Crystal record: NdFeCoGe2 (I-4m2)

This crystal was derived from CeFeCoGe2 (I-4m2; itself made from GdCo2Ge2 by substitution) by replacing Ce by Nd.

VASP relaxed the cell in PBEsol, with PBE PAW potentials (Fe, Co, Ge_d, Nd), a 500 eV cutoff, Gaussian smearing of 0.1 eV. A copy was also relaxed with the machine-learned potential SevenNet-l3i5.

Computing times, on virtual CPUs of a shared server
Method | k-points | One run
PBEsol (VASP) | 10×10×10 | 2.8 min on 8 CPUs
SevenNet-l3i5 | n/a | under 1 s on 1 CPU
One run is the wall time to compute the 5-atom cell from scratch, at fixed geometry with those k-points, plus any analysis of its bands, orbitals and charges, which differs between methods.

The density of states is a broadened average over interpolated bands, and can be 20% or more from the value at the Fermi level itself. PBEsol: Without U the 4f levels lie too near the Fermi level. The spins were started parallel, and another order may lie lower.

Property | Method and value
Formation energy (eV/atom) | PBEsol gives −0.564, SevenNet-l3i5 gives −0.569
Spin moment per atom (μB) | PBEsol gives 0.68
Volume per atom (Å³) | PBEsol gives 16.01, SevenNet-l3i5 gives 16.77
Bulk modulus (GPa) | SevenNet-l3i5 gives 116
Density of states at E_F (states/eV per atom) | PBEsol gives 1.51

It has no band gap in PBEsol, and the states at the Fermi level are mainly Nd f.

At 0 K, SevenNet-l3i5 finds no imaginary vibration in a supercell of 40 atoms.

The crystal is tetragonal (I-4m2). Its primitive cell in extended XYZ format, in Å:
5
Lattice="0 -3.9805 0 -3.9805 0 0 1.9902 -1.9902 -5.0525" pbc="T T T"
Fe -1.99 -3.98 -2.526
Co 0 -1.99 -2.526
Ge -1.99 -1.99 -1.355
Ge 0 -3.98 -3.697
Nd 0 0 0